Relaxed structures: ZnCdAl2Cl8

In ZnCdAl2Cl8, every Cl atom was replaced by F, Br or I. Each began in the structure of ZnCdAl2Cl8, and the atoms and the lattice relaxed within its symmetry.

ZnCdAl2Cl8 (P1), relaxed in r2SCAN+D3(BJ)-ATM (our DFT code):
12
Lattice="6.4292 0.0043 -0.001 3.1984 5.5886 -0.0057 1.0492 1.9563 8.831" pbc="T T T"
Cl 2.524 1.241 1.579
Cl 5.737 2.597 1.62
Cl 2.952 4.694 1.607
Al 3.732 2.838 2.419
Zn 0.541 0.963 3.023
Cl 6.952 4.721 4.386
Cl 3.729 2.83 4.519
Cd 10.133 6.586 5.483
Al 6.944 4.712 6.501
Cl 7.78 2.872 7.261
Cl 4.927 4.894 7.252
Cl 8.109 6.346 7.297

ZnCdAl2Cl8 (P1), relaxed in LDA (SIESTA):
12
Lattice="6.0282 0.0103 0.008 3.0043 5.2393 -0.0095 0.9979 1.8205 8.4405" pbc="T T T"
Cl 2.47 0.921 1.411
Cl 5.538 2.599 1.434
Cl 2.553 4.415 1.422
Al 3.515 2.642 2.254
Zn 0.516 0.878 2.839
Cl 6.521 4.418 4.174
Cl 3.514 2.653 4.362
Cd 9.51 6.196 5.243
Al 6.514 4.427 6.3
Cl 7.497 2.651 7.062
Cl 4.481 4.457 7.055
Cl 7.555 6.164 7.079

ZnCdAl2Br8 (P1), relaxed in rVV10 (our DFT code):
12
Lattice="6.7269 0.0085 0.0038 3.35 5.8496 -0.0153 1.1057 2.0291 9.3064" pbc="T T T"
Br 2.713 1.131 1.611
Br 2.936 4.923 1.637
Br 6.116 2.837 1.66
Al 3.915 2.957 2.516
Zn 0.569 0.99 3.236
Br 7.281 4.936 4.572
Br 3.909 2.952 4.8
Cd 10.61 6.897 5.75
Al 7.267 4.931 6.869
Br 8.271 2.969 7.701
Br 5.059 5.024 7.681
Br 8.45 6.774 7.737

ZnCdAl2Br8 (P1), relaxed in HSE06+D3(BJ) (our DFT code):
12
Lattice="6.6514 0.0102 0.0058 3.3139 5.7787 -0.0126 1.0967 2.0071 9.2297" pbc="T T T"
Br 2.661 1.149 1.622
Br 2.936 4.872 1.647
Br 6.031 2.776 1.668
Al 3.869 2.926 2.515
Zn 0.561 0.987 3.211
Br 7.202 4.879 4.537
Br 3.864 2.921 4.761
Cd 10.5 6.808 5.706
Al 7.192 4.872 6.797
Br 8.156 2.931 7.617
Br 5.024 4.988 7.602
Br 8.377 6.668 7.654

ZnCdAl2Br8 (P1), relaxed in LDA (SIESTA):
12
Lattice="6.3671 0.0127 0.0097 3.1748 5.5275 -0.0148 1.0564 1.9122 8.9411" pbc="T T T"
Br 2.583 0.95 1.509
Br 5.878 2.739 1.524
Br 9.047 4.708 1.533
Al 3.712 2.793 2.414
Zn 0.535 0.941 3.079
Br 6.887 4.659 4.36
Br 3.716 2.796 4.669
Cd 10.063 6.511 5.506
Al 6.884 4.659 6.632
Br 1.565 2.738 7.448
Br 4.709 4.703 7.463
Br 8.012 6.515 7.479

ZnCdAl2I8 (P1), relaxed in rVV10 (our DFT code):
12
Lattice="7.2656 0.0168 0.0023 3.6249 6.3181 -0.0205 1.1941 2.1865 10.0143" pbc="T T T"
I 2.901 1.176 1.739
I 6.66 3.059 1.776
I 3.149 5.368 1.78
Al 4.235 3.192 2.716
Zn 0.605 1.071 3.561
I 7.859 5.336 4.846
I 4.237 3.187 5.225
Cd 11.481 7.456 6.12
Al 7.848 5.33 7.369
I 8.951 3.154 8.261
I 5.416 5.442 8.268
I 9.166 7.357 8.316

ZnCdAl2I8 (P1), relaxed in r2SCAN+D3(BJ)-ATM (our DFT code):
12
Lattice="7.3757 0.0106 -0.0061 3.6741 6.411 -0.0075 1.1986 2.2462 10.0196" pbc="T T T"
I 2.856 1.351 1.814
I 6.663 2.984 1.85
I 3.338 5.458 1.862
Al 4.285 3.253 2.798
Zn 0.605 1.111 3.579
I 7.968 5.426 4.808
I 4.289 3.24 5.273
Cd 11.644 7.565 6.107
Al 7.962 5.415 7.298
I 8.942 3.219 8.191
I 5.575 5.647 8.204
I 9.362 7.34 8.252

ZnCdAl2I8 (P1), relaxed in HSE06+D3(BJ) (our DFT code):
12
Lattice="7.1162 0.017 0.0036 3.5508 6.1833 -0.0206 1.1716 2.1384 9.865" pbc="T T T"
I 2.834 1.149 1.726
I 6.524 2.986 1.754
I 3.085 5.258 1.76
Al 4.147 3.124 2.676
Zn 0.594 1.053 3.504
I 7.696 5.219 4.782
I 4.151 3.122 5.139
Cd 11.247 7.293 6.031
Al 7.69 5.215 7.26
I 8.771 3.082 8.132
I 5.307 5.329 8.143
I 8.985 7.203 8.18

ZnCdAl2I8 (P1), relaxed in LDA (SIESTA):
12
Lattice="6.8918 0.0214 0.0061 3.4431 5.9861 -0.0244 1.1398 2.0609 9.6402" pbc="T T T"
I 2.768 1.003 1.645
I 6.405 2.954 1.639
I 9.787 5.148 1.677
Al 4.029 3.026 2.604
Zn 0.579 1.024 3.393
I 7.451 5.047 4.654
I 4.035 3.028 5.066
Cd 10.898 7.052 5.853
Al 7.443 5.042 7.136
I 1.692 2.906 7.994
I 5.056 5.108 8.037
I 8.707 7.073 8.035

ZnCdAl2Br8 (P1), held on the lattice of ZnCdAl2Cl8, relaxed in r2SCAN+D3(BJ) (our DFT code):
12
Lattice="6.4045 0.0051 -0.0004 3.1868 5.5681 -0.0075 1.0463 1.9457 8.8062" pbc="T T T"
Br 2.616 0.969 1.467
Br 5.887 2.761 1.508
Br 2.696 4.697 1.498
Al 3.728 2.804 2.336
Zn 0.549 0.926 3.004
Br 6.922 4.701 4.313
Br 3.723 2.816 4.572
Cd 10.085 6.6 5.444
Al 6.909 4.715 6.563
Br 4.744 4.749 7.343
Br 7.951 2.819 7.352
Br 8.017 6.557 7.389

ZnCdAl2Br8 (P1), held on the lattice of ZnCdAl2Cl8, relaxed in rVV10 (our DFT code):
12
Lattice="6.3949 0.0052 -0.0033 3.1822 5.5672 -0.0185 1.0408 1.9302 8.801" pbc="T T T"
Br 2.648 0.915 1.441
Br 9.037 4.688 1.448
Br 5.905 2.802 1.473
Al 3.724 2.798 2.314
Zn 0.549 0.91 2.997
Br 6.911 4.689 4.29
Br 3.712 2.811 4.575
Cd 10.067 6.597 5.438
Al 6.892 4.704 6.566
Br 1.581 2.806 7.384
Br 4.704 4.704 7.357
Br 7.976 6.592 7.393

ZnCdAl2Br8 (P1), held on the lattice of ZnCdAl2Cl8, relaxed in HSE06+D3(BJ) (our DFT code):
12
Lattice="6.3762 0.0052 0.0002 3.1728 5.5445 -0.0125 1.0426 1.9289 8.7758" pbc="T T T"
Br 2.613 0.956 1.455
Br 5.864 2.757 1.492
Br 2.676 4.671 1.477
Al 3.712 2.791 2.32
Zn 0.546 0.92 2.996
Br 6.891 4.677 4.292
Br 3.705 2.803 4.552
Cd 10.043 6.561 5.44
Al 6.879 4.688 6.538
Br 7.925 2.804 7.334
Br 4.721 4.713 7.322
Br 7.974 6.531 7.363

ZnCdAl2Br8 (P1), held on the lattice of ZnCdAl2Cl8, relaxed in LDA (SIESTA):
12
Lattice="6.0276 0.0119 0.0079 3.0054 5.2393 -0.0098 0.9983 1.82 8.4407" pbc="T T T"
Br 5.627 2.674 1.335
Br 2.488 0.789 1.373
Br 8.45 4.472 1.37
Al 3.516 2.649 2.257
Zn 6.513 0.906 2.863
Br 6.513 4.41 4.061
Br 3.518 2.667 4.479
Cd 3.526 6.168 5.205
Al 6.513 4.419 6.301
Br 1.575 2.577 7.124
Br 7.563 6.286 7.114
Br 4.386 4.409 7.152
